Relaxed structures: HgGa2Se4

Biaxial strain was applied to HgGa2Se4 in the (001) plane. Positive strain is tensile. The atoms and the rest of the lattice relaxed, so that the only stress is the imposed one.

HgGa2Se4 (I-4), -2% biaxial strain in the (001) plane, relaxed in r2SCAN (VASP):
{"group": "I-4", "cell": {"a": 5.695, "c": 11.089}, "sites": [["Ga", "2b", 0, 0, 0.5], ["Ga", "2d", 0, 0.5, 0.75], ["Hg", "2a", 0, 0, 0], ["Se", "8g", 0.222, 0.7599, 0.361]]}

HgGa2Se4 (I-4), -2% biaxial strain in the (001) plane, relaxed in PBEsol (GPAW):
{"group": "I-4", "cell": {"a": 5.618, "c": 11.086}, "sites": [["Ga", "2b", 0, 0, 0.5], ["Ga", "2d", 0, 0.5, 0.75], ["Hg", "2a", 0, 0, 0], ["Se", "8g", 0.2164, 0.7503, 0.3587]]}

HgGa2Se4 (I-4), -1% biaxial strain in the (001) plane, relaxed in r2SCAN (VASP):
{"group": "I-4", "cell": {"a": 5.753, "c": 10.971}, "sites": [["Ga", "2b", 0, 0, 0.5], ["Ga", "2d", 0, 0.5, 0.75], ["Hg", "2a", 0, 0, 0], ["Se", "8g", 0.2236, 0.7618, 0.361]]}

HgGa2Se4 (I-4), -1% biaxial strain in the (001) plane, relaxed in PBEsol (GPAW):
{"group": "I-4", "cell": {"a": 5.675, "c": 10.968}, "sites": [["Ga", "2b", 0, 0, 0.5], ["Ga", "2d", 0, 0.5, 0.75], ["Hg", "2a", 0, 0, 0], ["Se", "8g", 0.2182, 0.7523, 0.3588]]}

HgGa2Se4 (I-4), +1% biaxial strain in the (001) plane, relaxed in r2SCAN (VASP):
{"group": "I-4", "cell": {"a": 5.869, "c": 10.721}, "sites": [["Ga", "2b", 0, 0, 0.5], ["Ga", "2d", 0, 0.5, 0.75], ["Hg", "2a", 0, 0, 0], ["Se", "8g", 0.2267, 0.7654, 0.3611]]}

HgGa2Se4 (I-4), +1% biaxial strain in the (001) plane, relaxed in PBEsol (GPAW):
{"group": "I-4", "cell": {"a": 5.79, "c": 10.724}, "sites": [["Ga", "2b", 0, 0, 0.5], ["Ga", "2d", 0, 0.5, 0.75], ["Hg", "2a", 0, 0, 0], ["Se", "8g", 0.2217, 0.7561, 0.3588]]}

HgGa2Se4 (I-4), +2% biaxial strain in the (001) plane, relaxed in r2SCAN (VASP):
{"group": "I-4", "cell": {"a": 5.928, "c": 10.596}, "sites": [["Ga", "2b", 0, 0, 0.5], ["Ga", "2d", 0, 0.5, 0.75], ["Hg", "2a", 0, 0, 0], ["Se", "8g", 0.2283, 0.7672, 0.3612]]}

HgGa2Se4 (I-4), +2% biaxial strain in the (001) plane, relaxed in PBEsol (GPAW):
{"group": "I-4", "cell": {"a": 5.847, "c": 10.599}, "sites": [["Ga", "2b", 0, 0, 0.5], ["Ga", "2d", 0, 0.5, 0.75], ["Hg", "2a", 0, 0, 0], ["Se", "8g", 0.2234, 0.758, 0.3588]]}

HgGa2Se4 (I-4), +2% biaxial strain in the (001) plane, other dimensions held, relaxed in r2SCAN (VASP):
{"group": "I-4", "cell": {"a": 5.928, "c": 10.847}, "sites": [["Ga", "2b", 0, 0, 0.5], ["Ga", "2d", 0, 0.5, 0.75], ["Hg", "2a", 0, 0, 0], ["Se", "8g", 0.2299, 0.7691, 0.3628]]}

HgGa2Se4 (I-4), +2% biaxial strain in the (001) plane, other dimensions held, relaxed in PBEsol (GPAW):
{"group": "I-4", "cell": {"a": 5.847, "c": 10.851}, "sites": [["Ga", "2b", 0, 0, 0.5], ["Ga", "2d", 0, 0.5, 0.75], ["Hg", "2a", 0, 0, 0], ["Se", "8g", 0.2252, 0.7601, 0.3606]]}
